Monoclinic Mg2SnHgSe4 from first principles

This crystal was built from Mg2SnZnSe4 (C2/m; itself made from MgZnO2 by substitution) by replacing Zn by Hg.

Structure relaxed by r2SCAN in the program VASP. Relaxed separately: PBEsol (VASP) and the machine-learned potential PET-OMat-S+D3(BJ).

Computing times, on virtual CPUs of a shared Intel Xeon server
Method | k-points | One run
r2SCAN (VASP) | 6×6×4 | not given
r2SCAN (GPAW) | 6×6×4 | 4.3 min on 8 CPUs
PBEsol (VASP) | 6×6×4 | not given
TPSS (VASP) | 6×6×4 | not given
MS1 (VASP) | 6×6×4 | not given
HSE06 (VASP) | 4×4×2 | not given
PET-OMat-S+D3(BJ) | n/a | under 1 s on 1 CPU
One run is the wall time to compute the 8-atom cell from scratch, at fixed geometry with those k-points, plus any analysis of its bands, orbitals and charges, which differs between methods.

The crystal is monoclinic (C2/m). Its primitive cell in POSCAR format:
Mg2SnHgSe4
1.0
6.7559 -2.011 0.0375
6.7559 2.011 0.0375
-1.2008 0 6.7971
Mg Hg Se Sn
2 1 4 1
Direct
0.7514 0.7514 0.7482
0.2486 0.2486 0.2518
0 0 0.5
0.3643 0.3643 0.6173
0.6357 0.6357 0.3827
0.8621 0.8621 0.1236
0.1379 0.1379 0.8764
0.5 0.5 0

Mg has 6 Se at 2.74 to 2.77 Å; Sn has 6 Se at 2.95 to 2.96 Å; Hg has 6 Se at 2.93 Å.

Method | Formation energy (eV/atom) | Volume per atom (Å³) | Bulk modulus (GPa)
r2SCAN | −0.804 | 23.11 | n/a
PBEsol | −0.719 | 22.60 | n/a
PET-OMat-S+D3(BJ) | −0.739 | 22.64 | 63

It has no band gap in r2SCAN.

At 0 K, PET-OMat-S+D3(BJ) finds a vibration that is very soft or unstable.